Relaxed structures: NbTi2Si3C6

In NbTi2Si3C6, one Ti atom in 6 (site 1 of 2) was replaced by Sc or In. All runs used one cell of 36 atoms, in which the atoms and the lattice relaxed.

NbTi2Si3C6 (P3m1), relaxed in BEEF-vdW (VASP):
{"group": "P3m1", "cell": {"a": 3.208, "c": 16.233}, "sites": [["C", "1a", 0, 0, 0.3686], ["C", "1a", 0, 0, 0.8852], ["C", "1b", "1/3", "2/3", 0.0353], ["C", "1b", "1/3", "2/3", 0.6991], ["C", "1c", "2/3", "1/3", 0.2154], ["C", "1c", "2/3", "1/3", 0.5453], ["Nb", "1b", "1/3", "2/3", 0.8315], ["Si", "1a", 0, 0, 0.0041], ["Si", "1c", "2/3", "1/3", 0.3337], ["Si", "1c", "2/3", "1/3", 0.6623], ["Ti", "1a", 0, 0, 0.4977], ["Ti", "1b", "1/3", "2/3", 0.168]]}

NbTi2Si3C6 (P3m1), relaxed in r2SCAN+rVV10 (our DFT code):
{"group": "P3m1", "cell": {"a": 3.197, "c": 16.101}, "sites": [["C", "1a", 0, 0, 0.3685], ["C", "1a", 0, 0, 0.8851], ["C", "1b", "1/3", "2/3", 0.215], ["C", "1b", "1/3", "2/3", 0.5449], ["C", "1c", "2/3", "1/3", 0.0354], ["C", "1c", "2/3", "1/3", 0.6992], ["Nb", "1c", "2/3", "1/3", 0.8321], ["Si", "1a", 0, 0, 0.0042], ["Si", "1b", "1/3", "2/3", 0.3336], ["Si", "1b", "1/3", "2/3", 0.662], ["Ti", "1a", 0, 0, 0.4978], ["Ti", "1c", "2/3", "1/3", 0.1683]]}

NbTi2Si3C6 (P3m1), relaxed in HSE06 (our DFT code):
{"group": "P3m1", "cell": {"a": 3.196, "c": 16.048}, "sites": [["C", "1a", 0, 0, 0.3688], ["C", "1a", 0, 0, 0.8841], ["C", "1b", "1/3", "2/3", 0.2144], ["C", "1b", "1/3", "2/3", 0.5444], ["C", "1c", "2/3", "1/3", 0.0354], ["C", "1c", "2/3", "1/3", 0.6996], ["Nb", "1c", "2/3", "1/3", 0.8326], ["Si", "1a", 0, 0, 0.0038], ["Si", "1b", "1/3", "2/3", 0.3338], ["Si", "1b", "1/3", "2/3", 0.6625], ["Ti", "1a", 0, 0, 0.4983], ["Ti", "1c", "2/3", "1/3", 0.1685]]}

Sc substituting for Ti (site 1 of 2) in NbTi2Si3C6 (P3m1), 1 in 6, relaxed in r2SCAN (our DFT code):
{"group": "P31m", "cell": {"a": 5.571, "c": 16.161}, "sites": [["C", "1a", 0, 0, 0.0259], ["C", "1a", 0, 0, 0.7011], ["C", "2b", "1/3", "2/3", 0.0333], ["C", "2b", "1/3", "2/3", 0.6987], ["C", "3c", 0, 0.3331, 0.5458], ["C", "3c", 0, 0.3565, 0.2189], ["C", "3c", 0, 0.6604, 0.8823], ["C", "3c", 0, 0.6689, 0.3713], ["Nb", "1a", 0, 0, 0.8361], ["Nb", "2b", "1/3", "2/3", 0.8292], ["Sc", "1a", 0, 0, 0.1693], ["Si", "3c", 0, 0.3306, 0.6619], ["Si", "3c", 0, 0.3361, 0.335], ["Si", "3c", 0, 0.6644, 0.0013], ["Ti", "2b", "1/3", "2/3", 0.1695], ["Ti", "3c", 0, 0.667, 0.4984]]}

Sc substituting for Ti (site 1 of 2) in NbTi2Si3C6 (P3m1), 1 in 6, relaxed in PBEsol (our DFT code):
{"group": "P31m", "cell": {"a": 5.546, "c": 16.117}, "sites": [["C", "1a", 0, 0, 0.0277], ["C", "1a", 0, 0, 0.7007], ["C", "2b", "1/3", "2/3", 0.0327], ["C", "2b", "1/3", "2/3", 0.6993], ["C", "3c", 0, 0.3333, 0.5455], ["C", "3c", 0, 0.3582, 0.2186], ["C", "3c", 0, 0.6631, 0.8825], ["C", "3c", 0, 0.6691, 0.3713], ["Nb", "1a", 0, 0, 0.8335], ["Nb", "2b", "1/3", "2/3", 0.8298], ["Sc", "1a", 0, 0, 0.1701], ["Si", "3c", 0, 0.3318, 0.6621], ["Si", "3c", 0, 0.3362, 0.3353], ["Si", "3c", 0, 0.6654, 0.002], ["Ti", "2b", "1/3", "2/3", 0.1684], ["Ti", "3c", 0, 0.6672, 0.4981]]}

Sc substituting for Ti (site 1 of 2) in NbTi2Si3C6 (P3m1), 1 in 6, relaxed in BEEF-vdW (VASP):
{"group": "P31m", "cell": {"a": 5.583, "c": 16.27}, "sites": [["C", "1a", 0, 0, 0.0264], ["C", "1a", 0, 0, 0.7006], ["C", "2b", "1/3", "2/3", 0.0331], ["C", "2b", "1/3", "2/3", 0.6987], ["C", "3c", 0, 0.3331, 0.5462], ["C", "3c", 0, 0.3565, 0.2193], ["C", "3c", 0, 0.6614, 0.8825], ["C", "3c", 0, 0.6689, 0.3713], ["Nb", "1a", 0, 0, 0.8346], ["Nb", "2b", "1/3", "2/3", 0.829], ["Sc", "1a", 0, 0, 0.1691], ["Si", "3c", 0, 0.3311, 0.6621], ["Si", "3c", 0, 0.336, 0.3351], ["Si", "3c", 0, 0.6647, 0.0013], ["Ti", "2b", "1/3", "2/3", 0.1692], ["Ti", "3c", 0, 0.6671, 0.4983]]}

Sc substituting for Ti (site 1 of 2) in NbTi2Si3C6 (P3m1), 1 in 6, relaxed in r2SCAN+rVV10 (our DFT code):
{"group": "P31m", "cell": {"a": 5.563, "c": 16.137}, "sites": [["C", "1a", 0, 0, 0.0261], ["C", "1a", 0, 0, 0.7011], ["C", "2b", "1/3", "2/3", 0.0333], ["C", "2b", "1/3", "2/3", 0.6987], ["C", "3c", 0, 0.3331, 0.5458], ["C", "3c", 0, 0.3565, 0.2188], ["C", "3c", 0, 0.6605, 0.8825], ["C", "3c", 0, 0.669, 0.3713], ["Nb", "1a", 0, 0, 0.836], ["Nb", "2b", "1/3", "2/3", 0.8293], ["Sc", "1a", 0, 0, 0.1692], ["Si", "3c", 0, 0.3307, 0.6619], ["Si", "3c", 0, 0.336, 0.335], ["Si", "3c", 0, 0.6644, 0.0015], ["Ti", "2b", "1/3", "2/3", 0.1693], ["Ti", "3c", 0, 0.6671, 0.4983]]}

Sc substituting for Ti (site 1 of 2) in NbTi2Si3C6 (P3m1), 1 in 6, relaxed in HSE06 (our DFT code):
{"group": "P31m", "cell": {"a": 5.559, "c": 16.103}, "sites": [["C", "1a", 0, 0, 0.0228], ["C", "1a", 0, 0, 0.7023], ["C", "2b", "1/3", "2/3", 0.0347], ["C", "2b", "1/3", "2/3", 0.6983], ["C", "3c", 0, 0.333, 0.5455], ["C", "3c", 0, 0.3552, 0.2188], ["C", "3c", 0, 0.6552, 0.8817], ["C", "3c", 0, 0.6689, 0.3718], ["Nb", "1a", 0, 0, 0.8407], ["Nb", "2b", "1/3", "2/3", 0.8275], ["Sc", "1a", 0, 0, 0.1678], ["Si", "3c", 0, 0.3281, 0.6621], ["Si", "3c", 0, 0.3359, 0.3351], ["Si", "3c", 0, 0.6618, 0.0009], ["Ti", "2b", "1/3", "2/3", 0.1704], ["Ti", "3c", 0, 0.6669, 0.4985]]}

In substituting for Ti (site 1 of 2) in NbTi2Si3C6 (P3m1), 1 in 6, relaxed in r2SCAN (our DFT code):
{"group": "P31m", "cell": {"a": 5.562, "c": 16.239}, "sites": [["C", "1a", 0, 0, 0.0261], ["C", "1a", 0, 0, 0.6997], ["C", "2b", "1/3", "2/3", 0.0316], ["C", "2b", "1/3", "2/3", 0.6989], ["C", "3c", 0, 0.3332, 0.5462], ["C", "3c", 0, 0.3622, 0.2214], ["C", "3c", 0, 0.6643, 0.8815], ["C", "3c", 0, 0.6695, 0.3723], ["In", "1a", 0, 0, 0.1676], ["Nb", "1a", 0, 0, 0.8321], ["Nb", "2b", "1/3", "2/3", 0.8297], ["Si", "3c", 0, 0.3323, 0.6617], ["Si", "3c", 0, 0.3367, 0.3364], ["Si", "3c", 0, 0.6646, 0.0001], ["Ti", "2b", "1/3", "2/3", 0.1687], ["Ti", "3c", 0, 0.6672, 0.4987]]}

In substituting for Ti (site 1 of 2) in NbTi2Si3C6 (P3m1), 1 in 6, relaxed in PBEsol (our DFT code):
{"group": "P31m", "cell": {"a": 5.534, "c": 16.207}, "sites": [["C", "1a", 0, 0, 0.0265], ["C", "1a", 0, 0, 0.6997], ["C", "2b", "1/3", "2/3", 0.0316], ["C", "2b", "1/3", "2/3", 0.6992], ["C", "3c", 0, 0.3333, 0.546], ["C", "3c", 0, 0.3631, 0.2214], ["C", "3c", 0, 0.6651, 0.8815], ["C", "3c", 0, 0.6696, 0.3725], ["In", "1a", 0, 0, 0.1673], ["Nb", "1a", 0, 0, 0.831], ["Nb", "2b", "1/3", "2/3", 0.8295], ["Si", "3c", 0, 0.3328, 0.662], ["Si", "3c", 0, 0.3367, 0.337], ["Si", "3c", 0, 0.6647, 0.0003], ["Ti", "2b", "1/3", "2/3", 0.1679], ["Ti", "3c", 0, 0.6672, 0.4985]]}

In substituting for Ti (site 1 of 2) in NbTi2Si3C6 (P3m1), 1 in 6, relaxed in BEEF-vdW (VASP):
{"group": "P31m", "cell": {"a": 5.574, "c": 16.357}, "sites": [["C", "1a", 0, 0, 0.0254], ["C", "1a", 0, 0, 0.6996], ["C", "2b", "1/3", "2/3", 0.0314], ["C", "2b", "1/3", "2/3", 0.6987], ["C", "3c", 0, 0.3332, 0.5466], ["C", "3c", 0, 0.364, 0.2222], ["C", "3c", 0, 0.6642, 0.8815], ["C", "3c", 0, 0.6695, 0.3725], ["In", "1a", 0, 0, 0.167], ["Nb", "1a", 0, 0, 0.8314], ["Nb", "2b", "1/3", "2/3", 0.8289], ["Si", "3c", 0, 0.3324, 0.6619], ["Si", "3c", 0, 0.3366, 0.3368], ["Si", "3c", 0, 0.6642, 0.9997], ["Ti", "2b", "1/3", "2/3", 0.1685], ["Ti", "3c", 0, 0.6672, 0.4987]]}

In substituting for Ti (site 1 of 2) in NbTi2Si3C6 (P3m1), 1 in 6, relaxed in r2SCAN+rVV10 (our DFT code):
{"group": "P31m", "cell": {"a": 5.552, "c": 16.216}, "sites": [["C", "1a", 0, 0, 0.0262], ["C", "1a", 0, 0, 0.6998], ["C", "2b", "1/3", "2/3", 0.0317], ["C", "2b", "1/3", "2/3", 0.6989], ["C", "3c", 0, 0.3332, 0.5462], ["C", "3c", 0, 0.3622, 0.2214], ["C", "3c", 0, 0.6643, 0.8816], ["C", "3c", 0, 0.6695, 0.3723], ["In", "1a", 0, 0, 0.1675], ["Nb", "1a", 0, 0, 0.8321], ["Nb", "2b", "1/3", "2/3", 0.8296], ["Si", "3c", 0, 0.3324, 0.6618], ["Si", "3c", 0, 0.3366, 0.3364], ["Si", "3c", 0, 0.6646, 0.0002], ["Ti", "2b", "1/3", "2/3", 0.1686], ["Ti", "3c", 0, 0.6672, 0.4987]]}

In substituting for Ti (site 1 of 2) in NbTi2Si3C6 (P3m1), 1 in 6, relaxed in HSE06 (our DFT code):
{"group": "P31m", "cell": {"a": 5.55, "c": 16.173}, "sites": [["C", "1a", 0, 0, 0.024], ["C", "1a", 0, 0, 0.701], ["C", "2b", "1/3", "2/3", 0.0328], ["C", "2b", "1/3", "2/3", 0.6985], ["C", "3c", 0, 0.3333, 0.5458], ["C", "3c", 0, 0.3619, 0.2212], ["C", "3c", 0, 0.6591, 0.8808], ["C", "3c", 0, 0.6695, 0.3727], ["In", "1a", 0, 0, 0.1669], ["Nb", "1a", 0, 0, 0.8367], ["Nb", "2b", "1/3", "2/3", 0.8278], ["Si", "3c", 0, 0.3295, 0.6619], ["Si", "3c", 0, 0.3366, 0.3365], ["Si", "3c", 0, 0.6623, 0], ["Ti", "2b", "1/3", "2/3", 0.1693], ["Ti", "3c", 0, 0.667, 0.4988]]}
